Relaxed structures: Cs2ReF6

Biaxial strain was applied to Cs2ReF6 in the (0001) plane. Positive strain is tensile. The atoms and the rest of the lattice relaxed, so that the only stress is the imposed one.

Cs2ReF6 (P-3m1), spin-polarized, relaxed in r2SCAN (VASP):
{"group": "P-3m1", "cell": {"a": 6.298, "c": 4.942}, "sites": [["Cs", "2d", "1/3", "2/3", 0.2966], ["F", "6i", 0.1519, 0.3038, 0.7822], ["Re", "1a", 0, 0, 0]]}

Cs2ReF6 (P-3m1), -1.5% biaxial strain in the (0001) plane, spin-polarized, relaxed in r2SCAN (VASP):
{"group": "P-3m1", "cell": {"a": 6.202, "c": 5.031}, "sites": [["Cs", "2d", "1/3", "2/3", 0.2998], ["F", "6i", 0.1535, 0.307, 0.784], ["Re", "1a", 0, 0, 0]]}

Cs2ReF6 (P-3m1), -1.5% biaxial strain in the (0001) plane, spin-polarized, relaxed in PBEsol (VASP):
{"group": "P-3m1", "cell": {"a": 6.15, "c": 5.048}, "sites": [["Cs", "2d", "1/3", "2/3", 0.2979], ["F", "6i", 0.1545, 0.309, 0.785], ["Re", "1a", 0, 0, 0]]}

Cs2ReF6 (P-3m1), -0.75% biaxial strain in the (0001) plane, spin-polarized, relaxed in r2SCAN (VASP):
{"group": "P-3m1", "cell": {"a": 6.249, "c": 4.986}, "sites": [["Cs", "2d", "1/3", "2/3", 0.298], ["F", "6i", 0.1527, 0.3055, 0.7831], ["Re", "1a", 0, 0, 0]]}

Cs2ReF6 (P-3m1), -0.75% biaxial strain in the (0001) plane, spin-polarized, relaxed in PBEsol (VASP):
{"group": "P-3m1", "cell": {"a": 6.197, "c": 5.005}, "sites": [["Cs", "2d", "1/3", "2/3", 0.2963], ["F", "6i", 0.1538, 0.3075, 0.7842], ["Re", "1a", 0, 0, 0]]}

Cs2ReF6 (P-3m1), +0.75% biaxial strain in the (0001) plane, spin-polarized, relaxed in r2SCAN (VASP):
{"group": "P-3m1", "cell": {"a": 6.343, "c": 4.903}, "sites": [["Cs", "2d", "1/3", "2/3", 0.2954], ["F", "6i", 0.1512, 0.3024, 0.7815], ["Re", "1a", 0, 0, 0]]}

Cs2ReF6 (P-3m1), +0.75% biaxial strain in the (0001) plane, spin-polarized, relaxed in PBEsol (VASP):
{"group": "P-3m1", "cell": {"a": 6.291, "c": 4.924}, "sites": [["Cs", "2d", "1/3", "2/3", 0.2936], ["F", "6i", 0.1523, 0.3045, 0.7829], ["Re", "1a", 0, 0, 0]]}

Cs2ReF6 (P-3m1), +1.5% biaxial strain in the (0001) plane, spin-polarized, relaxed in r2SCAN (VASP):
{"group": "P-3m1", "cell": {"a": 6.391, "c": 4.865}, "sites": [["Cs", "2d", "1/3", "2/3", 0.2942], ["F", "6i", 0.1505, 0.3009, 0.7809], ["Re", "1a", 0, 0, 0]]}

Cs2ReF6 (P-3m1), +1.5% biaxial strain in the (0001) plane, spin-polarized, relaxed in PBEsol (VASP):
{"group": "P-3m1", "cell": {"a": 6.338, "c": 4.888}, "sites": [["Cs", "2d", "1/3", "2/3", 0.2924], ["F", "6i", 0.1515, 0.3031, 0.7825], ["Re", "1a", 0, 0, 0]]}

Cs2ReF6 (P-3m1), +1.5% biaxial strain in the (0001) plane, other dimensions held, spin-polarized, relaxed in r2SCAN (VASP):
{"group": "P-3m1", "cell": {"a": 6.391, "c": 4.94}, "sites": [["Cs", "2d", "1/3", "2/3", 0.2956], ["F", "6i", 0.1503, 0.3005, 0.7832], ["Re", "1a", 0, 0, 0]]}

Cs2ReF6 (P-3m1), +1.5% biaxial strain in the (0001) plane, other dimensions held, spin-polarized, relaxed in PBEsol (VASP):
{"group": "P-3m1", "cell": {"a": 6.338, "c": 4.963}, "sites": [["Cs", "2d", "1/3", "2/3", 0.293], ["F", "6i", 0.1513, 0.3026, 0.7847], ["Re", "1a", 0, 0, 0]]}
